Relaxed structures: Sr2LuNbO6

Films of Sr2LuNbO6 with (010) faces were cut to different thicknesses. Each has the bulk's composition, and bare surfaces. The in-plane lattice was held at the bulk's, and all atoms relaxed.

Sr2LuNbO6 (P21/c), relaxed in HSE06:
{"group": "P2_1/c", "cell": {"a": 5.766, "b": 5.826, "c": 9.994, "beta": 125.07}, "sites": [["Lu", "2a", 0, 0, 0], ["Nb", "2d", 0.5, 0, 0.5], ["O", "4e", 0.1884, 0.5204, 0.7637], ["O", "4e", 0.2658, 0.2012, 0.5383], ["O", "4e", 0.3421, 0.7266, 0.5412], ["Sr", "4e", 0.257, 0.533, 0.2498]]}

Sr2LuNbO6 (P21/c), relaxed in PBEsol:
{"group": "P2_1/c", "cell": {"a": 5.739, "b": 5.807, "c": 9.946, "beta": 125.07}, "sites": [["Lu", "2a", 0, 0, 0], ["Nb", "2d", 0.5, 0, 0.5], ["O", "4e", 0.1839, 0.5216, 0.7624], ["O", "4e", 0.2651, 0.2013, 0.5402], ["O", "4e", 0.3437, 0.7241, 0.543], ["Sr", "4e", 0.2577, 0.5357, 0.2497]]}

Sr2LuNbO6 (P21/c), relaxed in r2SCAN+D3(BJ):
{"group": "P2_1/c", "cell": {"a": 5.757, "b": 5.808, "c": 9.975, "beta": 125.11}, "sites": [["Lu", "2a", 0, 0, 0], ["Nb", "2d", 0.5, 0, 0.5], ["O", "4e", 0.1869, 0.5194, 0.7624], ["O", "4e", 0.2645, 0.2019, 0.5387], ["O", "4e", 0.341, 0.7248, 0.5409], ["Sr", "4e", 0.2568, 0.5331, 0.2498]]}

The (010) surface of Sr2LuNbO6 (P21/c), 5.8 Å film, relaxed in HSE06:
20
Lattice="5.7656 0.0003 0 -0.0235 8.1795 0 0 0 18.5061" pbc="T T F"
O 4.294 3.999 6.844
O 3.975 0.118 6.851
Sr 3.1 6.141 7.199
Sr 2.761 2.069 7.52
O 0.325 2.164 7.855
Lu 5.52 0.077 8.175
Nb 5.575 4.034 8.168
O 5.342 6.017 8.303
O 1.752 4.376 8.381
O 1.845 7.816 8.71
O 4.739 3.726 9.796
O 4.647 0.287 10.125
O 2.471 1.927 10.203
Lu 2.626 4.166 10.331
Nb 2.68 8.124 10.339
O 3.196 6.254 10.651
Sr 5.632 6.159 10.986
Sr 0.229 2.051 11.308
O 1.08 4.207 11.655
O 1.399 8.088 11.662

The (010) surface of Sr2LuNbO6 (P21/c), 5.8 Å film, relaxed in PBEsol:
20
Lattice="5.7385 0 0 -0.0238 8.1404 0 0 0 18.5061" pbc="T T F"
O 3.976 0.123 6.864
O 4.257 3.976 6.86
Sr 3.097 6.115 7.199
Sr 2.745 2.053 7.537
O 0.329 2.144 7.871
Lu 5.494 0.08 8.203
Nb 5.544 4.011 8.193
O 5.296 5.997 8.343
O 1.751 4.372 8.373
O 1.834 7.761 8.668
O 4.715 3.691 9.838
O 4.632 0.302 10.133
O 2.439 1.927 10.163
Lu 2.613 4.15 10.303
Nb 2.663 8.081 10.313
O 3.186 6.214 10.635
Sr 5.602 6.124 10.969
Sr 0.24 2.045 11.307
O 1.095 4.194 11.642
O 1.375 8.046 11.646

The (010) surface of Sr2LuNbO6 (P21/c), 5.8 Å film, relaxed in r2SCAN:
20
Lattice="5.7741 0.001 0 -0.0225 8.1851 0 0 0 18.5061" pbc="T T F"
O 4.01 0.12 6.846
O 4.292 3.998 6.856
Sr 3.103 6.15 7.199
Sr 2.759 2.059 7.52
O 0.312 2.156 7.899
Lu 5.528 0.073 8.191
Nb 5.579 4.038 8.189
O 5.351 6.03 8.328
O 1.759 4.378 8.374
O 1.851 7.839 8.665
O 4.749 3.747 9.841
O 4.657 0.286 10.132
O 2.475 1.937 10.178
Lu 2.629 4.165 10.315
Nb 2.681 8.13 10.317
O 3.188 6.249 10.607
Sr 5.635 6.152 10.986
Sr 0.227 2.057 11.307
O 1.112 4.212 11.661
O 1.394 8.09 11.65

The (010) surface of Sr2LuNbO6 (P21/c), 5.8 Å film, relaxed in r2SCAN+D3(BJ):
20
Lattice="5.7572 0.0012 0 -0.0222 8.16 0 0 0 18.5061" pbc="T T F"
O 3.998 0.12 6.838
O 4.279 3.986 6.85
Sr 3.089 6.131 7.185
Sr 2.754 2.055 7.519
O 0.317 2.149 7.882
Lu 5.512 0.074 8.188
Nb 5.563 4.025 8.186
O 5.328 6.013 8.328
O 1.756 4.37 8.378
O 1.847 7.805 8.668
O 4.737 3.725 9.838
O 4.646 0.291 10.128
O 2.46 1.932 10.178
Lu 2.623 4.153 10.318
Nb 2.674 8.105 10.32
O 3.185 6.229 10.624
Sr 5.622 6.135 10.988
Sr 0.221 2.05 11.321
O 1.108 4.199 11.668
O 1.39 8.066 11.657

The (010) surface of Sr2LuNbO6 (P21/c), 8.7 Å film, relaxed in HSE06:
30
Lattice="5.7656 0.0003 0 -0.0235 8.1795 0 0 0 21.4094" pbc="T T F"
O 3.657 8.138 6.811
O 4.066 4.112 6.966
O 0.279 2.201 7.391
Lu 5.502 0.058 7.681
Sr 2.758 2.004 7.68
Sr 2.737 6.136 7.759
O 0.1 6.001 7.884
Nb 5.593 4.002 7.973
O 1.702 4.017 8.826
O 1.607 0.099 9.195
O 4.454 0.359 9.511
O 4.756 3.753 9.609
O 3.122 6.24 10.346
Sr 5.678 6.326 10.533
Nb 2.883 0 10.705
Lu 2.871 4.09 10.705
Sr 0.064 1.854 10.877
O 2.621 1.939 11.063
O 0.986 4.427 11.801
O 1.288 7.821 11.898
O 4.135 8.081 12.215
O 4.04 4.163 12.583
Nb 0.149 4.178 13.437
O 5.643 2.179 13.525
Sr 3.005 2.044 13.65
Sr 2.984 6.176 13.73
Lu 0.24 8.122 13.729
O 5.463 5.978 14.018
O 1.676 4.068 14.444
O 2.085 0.042 14.598

The (010) surface of Sr2LuNbO6 (P21/c), 8.7 Å film, relaxed in PBEsol:
30
Lattice="5.7385 0 0 -0.0238 8.1404 0 0 0 21.4094" pbc="T T F"
O 3.623 8.1 6.833
O 4.004 4.087 6.99
O 0.285 2.181 7.382
Lu 5.472 0.061 7.681
Sr 2.741 1.987 7.732
Sr 2.714 6.107 7.781
O 0.087 5.983 7.889
Nb 5.559 3.977 7.98
O 1.691 4.003 8.849
O 1.575 0.087 9.199
O 4.428 0.384 9.496
O 4.728 3.714 9.629
O 3.127 6.201 10.338
Sr 5.657 6.294 10.515
Nb 2.869 0 10.705
Lu 2.857 4.07 10.705
Sr 0.057 1.847 10.894
O 2.588 1.939 11.071
O 0.987 4.426 11.78
O 1.287 7.756 11.914
O 4.14 8.054 12.211
O 4.024 4.138 12.56
Nb 0.156 4.164 13.429
O 5.628 2.157 13.521
Sr 3.001 2.034 13.628
Sr 2.973 6.153 13.677
Lu 0.243 8.08 13.728
O 5.43 5.959 14.028
O 1.711 4.053 14.42
O 2.091 0.04 14.576

The (010) surface of Sr2LuNbO6 (P21/c), 8.7 Å film, relaxed in r2SCAN:
30
Lattice="5.7741 0.001 0 -0.0225 8.1851 0 0 0 21.4094" pbc="T T F"
O 3.668 8.147 6.81
O 4.05 4.111 6.965
O 0.278 2.193 7.394
Lu 5.51 0.058 7.676
Sr 2.767 2 7.712
Sr 2.738 6.145 7.762
O 0.087 6.015 7.88
Nb 5.595 4.005 7.967
O 1.7 4.029 8.841
O 1.602 0.085 9.185
O 4.462 0.362 9.5
O 4.753 3.756 9.615
O 3.132 6.237 10.358
Sr 5.693 6.322 10.524
Nb 2.887 0.001 10.705
Lu 2.876 4.093 10.705
Sr 0.059 1.864 10.885
O 2.62 1.949 11.051
O 0.998 4.43 11.794
O 1.29 7.824 11.91
O 4.149 8.102 12.225
O 4.052 4.157 12.568
Nb 0.157 4.181 13.442
O 5.665 2.172 13.529
Sr 3.013 2.041 13.647
Sr 2.985 6.186 13.697
Lu 0.242 8.128 13.734
O 5.473 5.993 14.016
O 1.701 4.075 14.445
O 2.084 0.039 14.6

The (010) surface of Sr2LuNbO6 (P21/c), 8.7 Å film, relaxed in r2SCAN+D3(BJ):
30
Lattice="5.7572 0.0012 0 -0.0222 8.16 0 0 0 21.4094" pbc="T T F"
O 3.65 8.122 6.81
O 4.028 4.097 6.968
O 0.282 2.187 7.383
Lu 5.493 0.059 7.671
Sr 2.76 1.993 7.729
Sr 2.728 6.124 7.765
O 0.085 5.997 7.877
Nb 5.576 3.99 7.966
O 1.689 4.017 8.85
O 1.583 0.083 9.195
O 4.439 0.374 9.491
O 4.735 3.734 9.612
O 3.129 6.217 10.351
Sr 5.682 6.303 10.519
Nb 2.879 0.001 10.705
Lu 2.868 4.081 10.705
Sr 0.053 1.858 10.89
O 2.606 1.944 11.058
O 1 4.427 11.797
O 1.296 7.787 11.919
O 4.152 8.078 12.215
O 4.046 4.144 12.559
Nb 0.159 4.171 13.444
O 5.65 2.164 13.532
Sr 3.007 2.037 13.644
Sr 2.975 6.169 13.681
Lu 0.242 8.103 13.738
O 5.453 5.974 14.026
O 1.707 4.064 14.442
O 2.086 0.04 14.599

The (010) surface of Sr2LuNbO6 (P21/c), 11.6 Å film, relaxed in HSE06:
40
Lattice="5.7656 0.0003 0 -0.0235 8.1795 0 0 0 24.3127" pbc="T T F"
O 3.763 0.05 6.819
O 4.12 4.009 6.885
O 0.386 2.196 7.535
Sr 2.885 6.144 7.548
Lu 5.559 0.061 7.757
Sr 2.815 2.024 7.787
O 5.709 6.011 7.811
Nb 5.614 4.027 7.95
O 1.734 4.251 8.755
O 1.736 7.946 9.09
O 4.558 0.268 9.61
O 4.765 3.826 9.579
O 2.508 1.943 10.615
Lu 2.805 4.089 10.641
Sr -0.003 6.217 10.57
Nb 2.843 0.019 10.651
O 3.26 6.241 10.75
Sr 5.723 1.997 11.025
O 1.29 7.905 11.87
O 1.139 4.394 11.978
O 4.034 0.304 12.334
O 4.185 3.816 12.442
Sr 2.828 6.086 13.288
O 0.389 2.151 13.563
Lu 5.699 0 13.672
Sr 2.892 2.128 13.743
Nb 5.714 4.109 13.662
O 5.379 6.033 13.698
O 1.663 4.358 14.703
O 1.871 7.915 14.734
O 4.631 3.857 15.223
O 4.628 0.162 15.558
Nb 2.719 8.117 16.362
O 2.838 1.921 16.502
Sr 5.686 6.113 16.526
Lu 2.665 4.151 16.556
Sr 0.014 2.054 16.765
O 3.257 6.286 16.778
O 1.226 8.099 17.427
O 0.869 4.139 17.494

The (010) surface of Sr2LuNbO6 (P21/c), 11.6 Å film, relaxed in PBEsol:
40
Lattice="5.7385 0 0 -0.0238 8.1404 0 0 0 24.3127" pbc="T T F"
O 3.75 0.068 6.843
O 4.069 3.972 6.906
O 0.41 2.179 7.544
Sr 2.912 6.118 7.572
Lu 5.543 0.071 7.769
O 5.62 5.996 7.845
Sr 2.81 2.008 7.857
Nb 5.58 3.999 7.969
O 1.719 4.272 8.79
O 1.728 7.876 9.083
O 4.548 0.287 9.608
O 4.73 3.777 9.605
Sr 0.018 6.183 10.526
O 2.469 1.943 10.592
Nb 2.834 0.014 10.66
Lu 2.79 4.07 10.653
O 3.279 6.201 10.761
Sr 5.699 1.985 11.037
O 1.271 7.849 11.872
O 1.133 4.397 11.974
O 4.014 0.327 12.339
O 4.152 3.779 12.441
Sr 2.818 6.055 13.276
O 0.421 2.131 13.552
Lu 5.671 0 13.66
Nb 5.691 4.084 13.652
O 5.327 6.013 13.721
Sr 2.899 2.113 13.787
O 1.667 4.357 14.705
O 1.848 7.847 14.708
O 4.609 3.806 15.23
O 4.6 0.202 15.523
Nb 2.699 8.069 16.344
O 2.763 1.926 16.467
Lu 2.662 4.141 16.544
Sr 5.668 6.079 16.456
Sr 0.054 2.048 16.741
O 3.267 6.249 16.769
O 1.188 8.042 17.406
O 0.868 4.138 17.469

The (010) surface of Sr2LuNbO6 (P21/c), 11.6 Å film, relaxed in r2SCAN:
40
Lattice="5.7741 0.001 0 -0.0225 8.1851 0 0 0 24.3127" pbc="T T F"
O 3.769 0.052 6.821
O 4.099 4.014 6.892
O 0.382 2.189 7.537
Sr 2.872 6.152 7.562
Lu 5.566 0.061 7.747
Sr 2.82 2.019 7.821
O 5.732 6.023 7.793
Nb 5.616 4.031 7.944
O 1.731 4.255 8.783
O 1.731 7.958 9.083
O 4.572 0.268 9.596
O 4.766 3.836 9.587
O 2.522 1.954 10.617
Lu 2.815 4.093 10.648
Sr 0.01 6.214 10.555
Nb 2.853 0.016 10.655
O 3.271 6.238 10.744
Sr 5.741 2 11.012
O 1.292 7.91 11.876
O 1.151 4.395 11.977
O 4.049 0.303 12.336
O 4.191 3.818 12.437
Sr 2.843 6.092 13.301
O 0.395 2.145 13.569
Lu 5.713 0.001 13.665
Nb 5.729 4.109 13.657
O 5.398 6.047 13.696
Sr 2.909 2.122 13.757
O 1.674 4.36 14.717
O 1.868 7.928 14.725
O 4.63 3.866 15.229
O 4.63 0.163 15.529
Nb 2.717 8.123 16.368
O 2.856 1.93 16.52
Sr 5.696 6.112 16.492
Lu 2.668 4.153 16.566
Sr -0.004 2.059 16.751
O 3.257 6.282 16.776
O 1.201 8.106 17.421
O 0.871 4.144 17.491

The (010) surface of Sr2LuNbO6 (P21/c), 11.6 Å film, relaxed in r2SCAN+D3(BJ):
40
Lattice="5.7572 0.0012 0 -0.0222 8.16 0 0 0 24.3127" pbc="T T F"
O 3.75 0.051 6.828
O 4.076 4.004 6.901
O 0.384 2.183 7.53
Sr 2.845 6.134 7.57
Lu 5.551 0.061 7.743
Sr 2.813 2.012 7.843
O 5.734 6.005 7.778
Nb 5.599 4.019 7.943
O 1.721 4.241 8.8
O 1.719 7.932 9.092
O 4.559 0.271 9.593
O 4.751 3.824 9.588
O 2.512 1.949 10.621
Sr 0.018 6.193 10.552
Nb 2.848 0.015 10.659
Lu 2.811 4.081 10.655
O 3.271 6.218 10.748
Sr 5.728 1.995 11.012
O 1.29 7.879 11.878
O 1.149 4.387 11.979
O 4.039 0.307 12.334
O 4.179 3.8 12.434
Sr 2.838 6.074 13.301
O 0.403 2.137 13.565
Lu 5.701 0.001 13.658
Nb 5.716 4.096 13.653
O 5.38 6.029 13.692
Sr 2.908 2.114 13.761
O 1.669 4.35 14.719
O 1.862 7.903 14.725
O 4.609 3.852 15.221
O 4.611 0.162 15.513
Nb 2.709 8.098 16.37
O 2.867 1.924 16.534
Sr 5.681 6.093 16.469
Lu 2.661 4.14 16.57
Sr 5.735 2.054 16.743
O 3.252 6.264 16.783
O 1.186 8.084 17.411
O 0.86 4.131 17.485
